Tetragonal LiAcPb2Se4 from first principles

LiAcPb2Se4 was built from NaAcPb2S4 (I4/mmm) by replacing S by Se, then replacing Na by Li.

How was it computed?
Structure relaxed by r2SCAN in our DFT code. Also run on that structure: the hybrid HSE06 (VASP). Relaxed separately: PBEsol (our DFT code) and r2SCAN+SOC (our DFT code).

Computing times, on virtual CPUs of a shared AMD EPYC server
Method | k-points | One run
r2SCAN (our DFT code) | 6×6×6 | 95 s on 1 CPU
PBEsol (our DFT code) | 6×6×6 | 74 s on 1 CPU
r2SCAN+SOC (our DFT code) | 6×6×6 | 73 s on 4 CPUs
TASK (VASP) | 6×6×6 | not given
HSE06 (VASP) | 3×3×3 | not given
One run is the wall time to compute the 8-atom cell from scratch, at fixed geometry with those k-points, plus any analysis of its bands, orbitals and charges, which differs between methods.

Where are the atoms?
The crystal is tetragonal (I4/mmm). Its primitive cell in fractional coordinates:
a, b, c = 7.517, 7.517, 7.517 Å; α, β, γ = 131.57°, 131.57°, 70.9°
Li 0 0 0
Se 0.5 0 0.5
Se 0 0.5 0.5
Se 0.2443 0.2443 0
Se 0.7557 0.7557 0
Pb 0.75 0.25 0.5
Pb 0.25 0.75 0.5
Ac 0.5 0.5 0

Li has 6 Se at 2.99 to 3.08 Å; Ac has 6 Se at 3.08 to 3.13 Å; Pb has 6 Se at 3.06 to 3.08 Å.

What does the calculation predict?
Property | r2SCAN | HSE06 | PBEsol | r2SCAN+SOC
Band gap (eV) | 1.07 | 1.20 | 0.61 | 0.31
Formation energy (eV/atom) | −1.322 | n/a | −1.110 | −1.265
Volume per atom (Å³) | 29.11 | n/a | 28.01 | 28.99
Bulk modulus (GPa) | n/a | n/a | 49 | n/a
Harmonic-mean electron mass (m_e) | 0.159 | n/a | 0.124 | n/a
Harmonic-mean hole mass (m_e) | 0.15 | n/a | 0.11 | n/a

In r2SCAN the gap is direct; the valence edge is mainly Se p and Pb s; the conduction edge is mainly Pb p. TASK in the program VASP disagrees on the band gap, giving 1.75 eV.

What is known of its stability?
At 0 K, r2SCAN finds it unstable, with imaginary vibration at the zone centre (down to 73i cm⁻¹).